Relaxed structures: Sn3PtSe8

One point defect at a time was put into Sn3PtSe8: Se vacancy (site 3 of 4); Pt interstitial; Li interstitial. The perfect cell has 24 atoms. Its lattice was held, and the atoms relaxed.

Sn3PtSe8 (P2/m), relaxed in r2SCAN+D3(BJ) (VASP):
{"group": "P2/m", "cell": {"a": 6.568, "b": 3.802, "c": 12.026, "beta": 90.15}, "sites": [["Pt", "1h", 0.5, 0.5, 0.5], ["Se", "2m", 0.3334, 0, 0.1307], ["Se", "2m", 0.3541, 0, 0.614], ["Se", "2n", 0.1653, 0.5, 0.8671], ["Se", "2n", 0.1876, 0.5, 0.377], ["Sn", "1a", 0, 0, 0], ["Sn", "1c", 0, 0, 0.5], ["Sn", "1e", 0.5, 0.5, 0]]}

Sn3PtSe8 (P2/m), relaxed in optB88-vdW (CP2K):
{"group": "P2/m", "cell": {"a": 6.751, "b": 3.907, "c": 11.849, "beta": 90.02}, "sites": [["Pt", "1h", 0.5, 0.5, 0.5], ["Se", "2m", 0.3327, 0, 0.8646], ["Se", "2m", 0.3555, 0, 0.3827], ["Se", "2n", 0.1658, 0.5, 0.1382], ["Se", "2n", 0.1903, 0.5, 0.6264], ["Sn", "1a", 0, 0, 0], ["Sn", "1c", 0, 0, 0.5], ["Sn", "1e", 0.5, 0.5, 0]]}

A neutral Se vacancy (site 3 of 4) in Sn3PtSe8 (P2/m), 24-atom cell, relaxed in r2SCAN+D3(BJ) (VASP):
23
Lattice="-6.5684 3.8016 0.0088 6.5684 3.8016 -0.0088 0.0157 -3.8016 -12.0257" pbc="T T T"
Sn -0.077 -3.633 -11.781
Sn -3.078 -1.894 -11.766
Se 2.225 0.031 -10.502
Se -1.073 1.952 -10.454
Se -0.874 -1.557 -10.43
Se -4.375 -0.004 -10.375
Se -5.342 1.874 -7.485
Se 1.234 1.865 -7.486
Se -2.329 -0.04 -7.367
Se -2.339 3.779 -7.376
Sn -0.012 -0.033 -6.004
Pt -3.294 1.87 -6.011
Pt 3.272 1.865 -5.996
Sn -0.011 3.767 -6.014
Se 2.309 -0.048 -4.651
Se 2.303 3.781 -4.632
Se -1.243 1.871 -4.531
Se 5.333 1.855 -4.516
Se 1.068 1.604 -1.63
Se -2.465 3.622 -1.596
Se 4.399 3.798 -1.534
Sn 0.118 4.023 -0.498
Sn -3.295 5.683 -0.014

A neutral Se vacancy (site 3 of 4) in Sn3PtSe8 (P2/m), 24-atom cell, relaxed in PBE+D3(BJ) (VASP):
23
Lattice="-6.6112 3.8321 0.0006 6.6112 3.8321 -0.0006 0.0018 -3.8321 -11.3939" pbc="T T T"
Sn -0.085 -3.674 -11.174
Sn -3.119 -1.917 -11.16
Se -0.895 -1.581 -9.803
Se 2.212 0.02 -9.848
Se -1.1 1.962 -9.784
Se -4.422 -0.012 -9.746
Se -5.375 1.893 -7.192
Se 1.247 1.874 -7.174
Se -2.358 -0.045 -7.056
Se -2.37 3.81 -7.069
Sn -0.023 -0.035 -5.69
Pt -3.324 1.884 -5.709
Pt 3.284 1.875 -5.67
Sn -0.021 3.794 -5.711
Se 2.314 -0.059 -4.342
Se 2.307 3.815 -4.312
Se -1.267 1.888 -4.22
Se 5.355 1.859 -4.185
Se 1.088 1.661 -1.664
Se -2.455 3.68 -1.616
Se 4.433 3.823 -1.551
Sn 0.128 4.074 -0.48
Sn -3.316 5.729 -0.01

A neutral Se vacancy (site 3 of 4) in Sn3PtSe8 (P2/m), 24-atom cell, relaxed in optB88-vdW (CP2K):
23
Lattice="-6.7507 3.9074 -0.0012 6.7507 3.9074 0.0012 -0.0019 -3.9074 -11.8486" pbc="T T T"
Sn -0.078 -3.726 -11.589
Sn -3.18 -1.929 -11.573
Se 2.257 0.042 -10.302
Se -0.916 -1.607 -10.224
Se -4.503 0.018 -10.155
Se -1.1 2.008 -10.247
Se -5.489 1.928 -7.426
Se 1.271 1.91 -7.418
Se -2.418 -0.048 -7.298
Se -2.435 3.877 -7.315
Sn -0.028 -0.037 -5.913
Pt -3.401 1.917 -5.931
Pt 3.346 1.908 -5.902
Sn -0.03 3.864 -5.934
Se 2.368 -0.06 -4.547
Se 2.358 3.881 -4.521
Se -1.31 1.921 -4.429
Se 5.448 1.893 -4.397
Se 1.122 1.644 -1.678
Se -2.543 3.733 -1.637
Se 4.54 3.916 -1.557
Sn 0.119 4.116 -0.552
Sn 3.384 1.956 -0.015

A neutral Pt interstitial in Sn3PtSe8 (P2/m), 24-atom cell, relaxed in r2SCAN+D3(BJ) (VASP):
25
Lattice="-6.5684 3.8016 0.0088 6.5684 3.8016 -0.0088 0.0157 -3.8016 -12.0257" pbc="T T T"
Sn 0.046 0.002 -11.929
Se -1.005 -1.899 -10.436
Se -4.349 0.002 -10.433
Se 2.294 0.002 -10.45
Se -1.005 1.902 -10.436
Se -5.458 1.913 -7.482
Se 1.11 1.893 -7.491
Se -2.441 0.002 -7.375
Se -2.47 3.804 -7.389
Sn -0.145 0.002 -6.006
Pt -3.416 1.918 -6
Pt 3.152 1.888 -6.009
Sn -0.151 3.804 -6.044
Se 2.219 0.002 -4.659
Se 2.135 3.804 -4.635
Se -1.359 1.918 -4.527
Se 5.209 1.887 -4.536
Pt 1.145 3.804 -2.242
Se 1.372 1.501 -1.845
Se 1.372 6.106 -1.845
Se 4.403 3.804 -1.578
Se -2.071 3.804 -1.539
Sn 0.004 0.002 -0.013
Sn -3.238 1.938 -0.011
Sn -3.238 5.669 -0.011

A neutral Pt interstitial in Sn3PtSe8 (P2/m), 24-atom cell, relaxed in PBE+D3(BJ) (VASP):
25
Lattice="-6.6112 3.8321 0.0006 6.6112 3.8321 -0.0006 0.0018 -3.8321 -11.3939" pbc="T T T"
Sn -3.343 -1.871 -11.388
Sn -3.343 1.874 -11.388
Sn 6.518 0.002 -11.339
Sn -0.05 0.002 -11.182
Se -4.449 0.002 -9.754
Se 2.245 0.002 -9.756
Se -1.124 -1.926 -9.719
Se -1.124 1.93 -9.719
Se -5.416 1.947 -7.219
Se 1.195 1.89 -7.22
Se -2.373 0.002 -7.118
Se -2.406 3.834 -7.124
Sn -0.074 3.834 -5.78
Sn -0.074 0.002 -5.706
Pt -3.356 1.936 -5.749
Pt 3.255 1.9 -5.75
Se 2.332 0.002 -4.382
Se 2.245 3.834 -4.415
Se -1.311 1.94 -4.246
Se 5.3 1.896 -4.247
Pt 1.128 3.834 -2.113
Se 1.271 1.492 -1.825
Se 1.271 6.176 -1.825
Se 4.342 3.834 -1.553
Se -2.125 3.834 -1.505

A neutral Pt interstitial in Sn3PtSe8 (P2/m), 24-atom cell, relaxed in optB88-vdW (CP2K):
25
Lattice="-6.7507 3.9074 -0.0012 6.7507 3.9074 0.0012 -0.0019 -3.9074 -11.8486" pbc="T T T"
Sn 6.695 0.002 -11.844
Sn -0.022 0.002 -11.611
Se -1.112 -1.977 -10.176
Se -4.528 0.002 -10.214
Se 2.319 0.002 -10.195
Se -1.112 1.981 -10.176
Se 1.192 1.939 -7.451
Se -5.558 1.972 -7.452
Se -2.507 3.909 -7.35
Se -2.483 0.002 -7.347
Pt 3.28 1.94 -5.956
Pt -3.471 1.971 -5.958
Sn -0.112 3.909 -5.985
Sn -0.117 0.002 -5.945
Se 2.341 0.002 -4.584
Se 2.248 3.909 -4.571
Se 5.366 1.941 -4.451
Se -1.384 1.971 -4.452
Pt 1.128 3.909 -2.151
Se 1.362 1.542 -1.885
Se 1.362 6.276 -1.885
Se 4.464 3.909 -1.595
Se -2.114 3.909 -1.539
Sn -3.37 2.002 -0.01
Sn -3.37 5.817 -0.01

A neutral Li interstitial in Sn3PtSe8 (P2/m), 24-atom cell, relaxed in r2SCAN+D3(BJ) (VASP):
25
Lattice="-6.5684 3.8016 0.0088 6.5684 3.8016 -0.0088 0.0157 -3.8016 -12.0257" pbc="T T T"
Sn 3.299 -1.873 -12
Sn 6.549 0 -12.001
Sn 3.299 1.873 -12
Sn -0.001 0 -11.868
Se -4.366 0 -10.464
Se -1.097 -1.926 -10.352
Se 2.221 0 -10.392
Se -1.097 1.926 -10.352
Se -5.277 1.919 -7.555
Se 1.291 1.883 -7.564
Se -2.297 0 -7.408
Se -2.312 3.802 -7.44
Sn 0.042 3.802 -6.179
Sn 0.04 0 -6.077
Pt 3.305 1.882 -6.051
Pt -3.264 1.919 -6.042
Se 2.328 0 -4.67
Se 2.32 3.802 -4.688
Se -1.193 1.907 -4.593
Se 5.375 1.895 -4.602
Li -0.085 3.802 -3.042
Se 1.065 1.919 -1.561
Se 4.371 3.802 -1.579
Se 1.065 5.684 -1.561
Se -2.19 3.802 -1.52

A neutral Li interstitial in Sn3PtSe8 (P2/m), 24-atom cell, relaxed in PBE+D3(BJ) (VASP):
25
Lattice="-6.6112 3.8321 0.0006 6.6112 3.8321 -0.0006 0.0018 -3.8321 -11.3939" pbc="T T T"
Sn 3.312 -1.887 -11.365
Sn 3.312 1.887 -11.365
Sn 6.581 0 -11.349
Sn -0.016 0 -11.21
Se -4.398 0 -9.817
Se -1.12 -1.95 -9.68
Se 2.241 0 -9.735
Se -1.12 1.95 -9.68
Se -5.323 1.935 -7.261
Se 1.288 1.898 -7.261
Se -2.334 0 -7.107
Se -2.364 3.832 -7.127
Sn 0.021 3.832 -5.885
Sn 0.028 0 -5.756
Pt -3.301 1.925 -5.738
Pt 3.31 1.907 -5.739
Se 2.352 0 -4.357
Se 2.338 3.832 -4.375
Se -1.228 1.912 -4.275
Se 5.383 1.92 -4.276
Li -0.04 3.832 -2.899
Se 1.084 1.914 -1.577
Se 4.405 3.832 -1.589
Se 1.084 5.751 -1.577
Se -2.215 3.832 -1.53

A neutral Li interstitial in Sn3PtSe8 (P2/m), 24-atom cell, relaxed in optB88-vdW (CP2K):
25
Lattice="-6.7507 3.9074 -0.0012 6.7507 3.9074 0.0012 -0.0019 -3.9074 -11.8486" pbc="T T T"
Sn 3.367 -1.923 -11.818
Sn 6.708 0 -11.815
Sn 3.367 1.923 -11.818
Sn -0.03 0 -11.636
Se -4.515 0 -10.258
Se 2.272 0 -10.159
Se -1.154 -1.994 -10.117
Se -1.154 1.994 -10.117
Se 1.336 1.935 -7.509
Se -5.415 1.972 -7.51
Se -2.38 0 -7.355
Se -2.409 3.907 -7.378
Sn 0.034 3.907 -6.123
Sn 0.041 0 -5.986
Pt 3.391 1.944 -5.971
Pt -3.36 1.964 -5.972
Se 2.42 0 -4.571
Se 2.405 3.907 -4.59
Se -1.253 1.952 -4.49
Se 5.498 1.955 -4.489
Li -0.086 3.907 -2.982
Se 1.094 1.966 -1.597
Se 4.494 3.907 -1.609
Se 1.094 5.848 -1.597
Se -2.259 3.907 -1.546
